Relaxed structures: Ag4SiGeS6

In Ag4SiGeS6 at 8 GPa, every Si atom was replaced by Ti, Sn or Pb. Each began in the structure of Ag4SiGeS6, and the atoms and the lattice relaxed at 8 GPa within its symmetry.

Ag4SiGeS6 (Cm), at 8 GPa, relaxed in PBEsol (GPAW):
{"group": "Cm", "cell": {"a": 6.989, "b": 10.678, "c": 5.893, "beta": 92.01}, "sites": [["Ag", "4b", 0.0687, 0.1403, 0.4984], ["Ag", "4b", 0.4368, 0.3585, 0.0192], ["Ge", "2a", 0.3709, 0, 0.9844], ["S", "2a", 0.1692, 0.5, 0.8509], ["S", "2a", 0.34, 0, 0.3663], ["S", "4b", 0.2423, 0.1732, 0.8639], ["S", "4b", 0.245, 0.3342, 0.3619], ["Si", "2a", 0.1343, 0.5, 0.4857]]}

Ag4SiGeS6 (Cm), at 8 GPa, relaxed in SOGGA (VASP):
{"group": "Cm", "cell": {"a": 6.955, "b": 10.577, "c": 5.819, "beta": 91.39}, "sites": [["Ag", "4b", 0.0578, 0.1405, 0.5057], ["Ag", "4b", 0.4444, 0.3592, 0.0177], ["Ge", "2a", 0.3744, 0, 0.9884], ["S", "2a", 0.1733, 0.5, 0.8529], ["S", "2a", 0.3358, 0, 0.3709], ["S", "4b", 0.2391, 0.3328, 0.3556], ["S", "4b", 0.2511, 0.1734, 0.8589], ["Si", "2a", 0.1317, 0.5, 0.4862]]}

Ag4TiGeS6 (Cm), at 8 GPa, relaxed in PBEsol (GPAW):
{"group": "Cm", "cell": {"a": 6.639, "b": 10.808, "c": 5.977, "beta": 105.16}, "sites": [["Ag", "4b", 0.4578, 0.3466, 0.527], ["Ag", "4b", 0.4937, 0.347, 0.0231], ["Ge", "2a", 0.4563, 0, 0.9059], ["S", "2a", 0.238, 0, 0.5498], ["S", "2a", 0.2874, 0.5, 0.1801], ["S", "4b", 0.1581, 0.3399, 0.6932], ["S", "4b", 0.3644, 0.1471, 0.1351], ["Ti", "2a", 0.0704, 0.5, 0.4334]]}

Ag4TiGeS6 (Cm), at 8 GPa, relaxed in SOGGA (VASP):
{"group": "Cm", "cell": {"a": 6.63, "b": 10.652, "c": 5.943, "beta": 104.96}, "sites": [["Ag", "4b", 0.4538, 0.3463, 0.5228], ["Ag", "4b", 0.4967, 0.3502, 0.0192], ["Ge", "2a", 0.4555, 0, 0.9059], ["S", "2a", 0.238, 0, 0.5506], ["S", "2a", 0.2864, 0.5, 0.1808], ["S", "4b", 0.1584, 0.339, 0.6975], ["S", "4b", 0.366, 0.1487, 0.1373], ["Ti", "2a", 0.0701, 0.5, 0.4349]]}

Ag4SnGeS6 (Cm), at 8 GPa, relaxed in PBEsol (GPAW):
{"group": "Cm", "cell": {"a": 6.419, "b": 11.636, "c": 6.467, "beta": 107.82}, "sites": [["Ag", "4b", 0.0744, 0.1756, 0.458], ["Ag", "4b", 0.3683, 0.3244, 0.0208], ["Ge", "2a", 0.3674, 0, 0.9851], ["S", "2a", 0.2312, 0.5, 0.1461], ["S", "2a", 0.2688, 0, 0.6305], ["S", "4b", 0.2862, 0.1449, 0.175], ["S", "4b", 0.2945, 0.3355, 0.6395], ["Sn", "2a", 0.0859, 0.5, 0.4774]]}

Ag4SnGeS6 (Cm), at 8 GPa, relaxed in SOGGA (VASP):
{"group": "Cm", "cell": {"a": 6.283, "b": 11.665, "c": 6.547, "beta": 112.66}, "sites": [["Ag", "4b", 0.089, 0.1855, 0.4573], ["Ag", "4b", 0.3237, 0.3203, 0.0156], ["Ge", "2a", 0.3496, 0, 0.9719], ["S", "2a", 0.2345, 0.5, 0.1517], ["S", "2a", 0.2702, 0, 0.6159], ["S", "4b", 0.2819, 0.1411, 0.1727], ["S", "4b", 0.3302, 0.34, 0.6588], ["Sn", "2a", 0.096, 0.5, 0.4775]]}

Ag4PbGeS6 (Cm), at 8 GPa, relaxed in PBEsol (GPAW):
{"group": "Cm", "cell": {"a": 5.632, "b": 12.246, "c": 6.681, "beta": 107.08}, "sites": [["Ag", "4b", 0.0043, 0.1342, 0.3947], ["Ag", "4b", 0.4143, 0.2895, 0.9807], ["Ge", "2a", 0.3853, 0, 0.0355], ["Pb", "2a", 0.1114, 0.5, 0.6008], ["S", "2a", 0.1682, 0, 0.7051], ["S", "2a", 0.2926, 0.5, 0.0798], ["S", "4b", 0.2677, 0.2818, 0.613], ["S", "4b", 0.3349, 0.1446, 0.2138]]}

Ag4PbGeS6 (Cm), at 8 GPa, relaxed in SOGGA (VASP):
{"group": "Cm", "cell": {"a": 5.541, "b": 11.893, "c": 6.769, "beta": 107.05}, "sites": [["Ag", "4b", 0.0077, 0.1274, 0.6125], ["Ag", "4b", 0.082, 0.2092, 0.0222], ["Ge", "2a", 0.1134, 0.5, 0.9614], ["Pb", "2a", 0.3995, 0, 0.401], ["S", "2a", 0.2052, 0, 0.9304], ["S", "2a", 0.3396, 0.5, 0.2817], ["S", "4b", 0.1573, 0.3529, 0.7813], ["S", "4b", 0.2242, 0.2255, 0.3838]]}
